Cs2CaCd2Se4 (C2/m)

This crystal was derived from Rb2CaCd2Se4 (C2/m) by replacing Rb by Cs.

The geometry is from r2SCAN (our DFT code, 500 eV cutoff) under symmetry constraints. Single-point runs followed with the hybrid HSE06 (our DFT code). Values from PBEsol (our DFT code) and the machine-learned potential PET-OMAD-S+D3(BJ) follow a separate relaxation.

Computing times, on virtual CPUs of a shared AMD EPYC server
Method | k-points | One run
r2SCAN (our DFT code) | 6×3×6 | 90 s on 1 CPU
PBEsol (our DFT code) | 6×3×6 | 67 s on 1 CPU
rMS-RPBEl (VASP) | 6×3×6 | not given
rSCAN (GPAW) | 6×3×6 | not given
HSE06 (our DFT code) | 3×2×3 | 66 s on 1 CPU
PET-OMAD-S+D3(BJ) | n/a | under 1 s on 1 CPU
One run is the wall time to compute the 9-atom cell from scratch, at fixed geometry with those k-points, plus any analysis of its bands, orbitals and charges, which differs between methods.

The crystal is monoclinic (C2/m). Its primitive cell in POSCAR format:
Cs2CaCd2Se4
1.0
0 4.3851 0
-2.6154 0 8.0416
8.2815 -2.1925 0.009
Ca Se Cs Cd
1 4 2 2
Direct
0 0 0
0.2026 0.1716 0.4053
0.7974 0.8284 0.5947
0.4838 0.2277 0.9676
0.5162 0.7723 0.0324
0.1262 0.5468 0.2524
0.8738 0.4532 0.7476
0.3311 0.0242 0.6623
0.6689 0.9758 0.3377

Property | Method and value
Band gap (eV) | r2SCAN gives 2.05, HSE06 gives 2.49, PBEsol gives 1.53
Formation energy (eV/atom) | r2SCAN gives −1.377, PBEsol gives −1.164, PET-OMAD-S+D3(BJ) gives −1.178
Volume per atom (Å³) | r2SCAN gives 32.46, PBEsol gives 30.96, PET-OMAD-S+D3(BJ) gives 28.98
Mean static permittivity | r2SCAN gives 10.5, PBEsol gives 11.4
Bulk modulus (GPa) | PBEsol gives 26, PET-OMAD-S+D3(BJ) gives 30
Harmonic-mean electron mass (m_e) | r2SCAN gives 0.253, PBEsol gives 0.211
Harmonic-mean hole mass (m_e) | r2SCAN gives 0.75, PBEsol gives 0.58
Long-wavelength refractive index | r2SCAN gives 2.16, PBEsol gives 2.33

In r2SCAN the gap is direct; the valence edge is mainly Se p.

At 0 K, r2SCAN finds no imaginary vibration at the zone centre.